Computed properties of Lu4SbP3 (Pm-3m)

This crystal was modelled from LuSb (Fm-3m) by replacing 75% of the Sb by P in an ordered pattern.

The DFT code relaxed the cell in PBEsol, with the DFT code's soft PAW datasets, plane waves to 420 eV, Gaussian smearing of 0.1 eV. A copy was also relaxed with the machine-learned potential MACE-MPA-0 and r2SCAN.

Computing times, on virtual CPUs of a shared Intel Xeon (Granite Rapids) server
Method | k-points | One run
PBEsol | 7×7×7 | 67 s on 1 CPU
r2SCAN | 7×7×7 | 26 s on 1 CPU
MACE-MPA-0 | n/a | under 1 s on 1 CPU
One run is the wall time to compute the 8-atom cell from scratch, at fixed geometry with those k-points, plus any analysis of its bands, orbitals and charges, which differs between methods.

The formation energy's elemental references include orthorhombic P.

data_Lu4SbP3
_symmetry_space_group_name_H-M 'Pm-3m'
_symmetry_Int_Tables_number 221
_cell_length_a 5.605
_cell_length_b 5.605
_cell_length_c 5.605
_cell_angle_alpha 90
_cell_angle_beta 90
_cell_angle_gamma 90
loop_
_atom_site_label
_atom_site_fract_x
_atom_site_fract_y
_atom_site_fract_z
P1 0 0.5 0.5
Sb1 0 0 0
Lu1 0 0 0.5
Lu2 0.5 0.5 0.5

Method | Formation energy (eV/atom) | Volume per atom (Å³) | Bulk modulus (GPa) | Shear modulus (GPa)
PBEsol | −1.361 | 22.01 | 86 | 60
MACE-MPA-0 | −1.347 | 22.72 | 85 | 59
r2SCAN | −1.557 | 22.87 | 86 | 64

It has no band gap in PBEsol.

At 0 K, PBEsol finds no imaginary vibration at the zone centre. Its PBEsol energy of mixing from LuSb and LuP in the Fm-3m structure is +104 meV/atom.